Monoclinic Sm2MnRhO6 from first principles

The starting structure is Materials Project mp-1219164.

VASP relaxed the atoms and the lattice in PBE+U, with PBE PAW potentials (O, Mn_pv, Rh_pv, Sm_3), a 520 eV cutoff, Gaussian smearing of 0.05 eV, U = 3.9 eV on Mn d and 5×4×3 k-points along the computed cell's own vectors. r2SCAN was run once at that geometry, with no U, from the same starting spins. The spins are collinear and spin–orbit coupling is left out, so no moment has an orbital part. An atom's moment is the part within a sphere round it, so the atoms' moments needn't add up to the cell's. In a test, such moments on V to Ni lay typically 0.2 to 0.4 μB from measured ordered moments. In a test, a search of spin orders like the one below ended with antiparallel spins for three in four known antiferromagnets, and with parallel ones for seven in eight ferromagnets.

Computing times, on virtual CPUs of a shared Intel Xeon server
Method | k-points | Work | Runs | Total CPU time
PBE+U (VASP) | 5×4×3 | 1 cell of 20 atoms, relaxed | 3 | 84 min
r2SCAN (VASP) | 5×4×3 | 1 cell of 20 atoms, fixed geometry | 1 | 70 min
A total includes any relaxation, mostly from another method's geometry, and further runs for band edges, spin states, other properties or references, whose cells and meshes can differ.

The 4f electrons of Sm are frozen in the core, as in Sm³⁺, so no computed moment includes theirs. By Hund's rules the free ion has 0.71 μB, from spin and orbit together, and a crystal's field can lower that. The PBE+U formation energy is against the pure elements, each relaxed by the same method but with no U on Mn. It includes the fitted corrections of Wang et al. (2021) that the Materials Project uses: −0.687 eV for each O and −1.668 eV for each Mn. In a test on known compounds, such values lay typically 0.05 eV per atom from measured enthalpies, and over 0.18 in one case of ten. It doesn't show whether the crystal is stable against other compounds.

The crystal is monoclinic, P21/c (No. 14), with a = 5.457 Å, b = 5.861 Å, c = 9.195 Å, β = 124.7°. These and the sites are of the conventional cell, and the computed one has 20 atoms.

Element | Site | Position | Spin moment in PBE+U, without the 4f electrons of Sm (μB) | Spin moment in r2SCAN, without the 4f electrons of Sm (μB)
O | 4e | 0.1340, 0.4632, 0.2451 | −0.04 | −0.02
O | 4e | 0.2424, 0.8053, 0.0537 | 0.02 | 0.03
O | 4e | 0.3661, 0.3045, 0.0516 | 0.01 | 0.02
Mn | 2c | 0, 0, 1/2 | 3.94 | 3.71
Rh | 2b | 1/2, 0, 0 | 0.00 | 0.09
Sm | 4e | 0.2732, 0.0758, 0.2507 | 0.00 | 0.00

Property | Method and value
Net spin moment of the 20-atom cell, without the 4f electrons of Sm | PBE+U gives 8.00 μB, r2SCAN gives 8.00 μB
Formation energy | PBE+U gives −2.761 eV/atom
Volume | PBE+U gives 12.09 Å³ per atom

In PBE+U the state given has parallel spins, and a gap at the computed k-points. Its spins started with sizes of 5 μB on Mn and 1 μB on Rh. The crystal was first relaxed from a start with parallel spins, and one other pattern of signs was then tried at that geometry. The first state is the one given. The other had antiparallel spins that cancel, and lay within 1 meV per atom of Mn of it, above or below. So small a difference leaves the true order open. The relaxation kept the symmetry of the atoms and their starting spins. Any distortions of under 0.02 Å were then averaged out.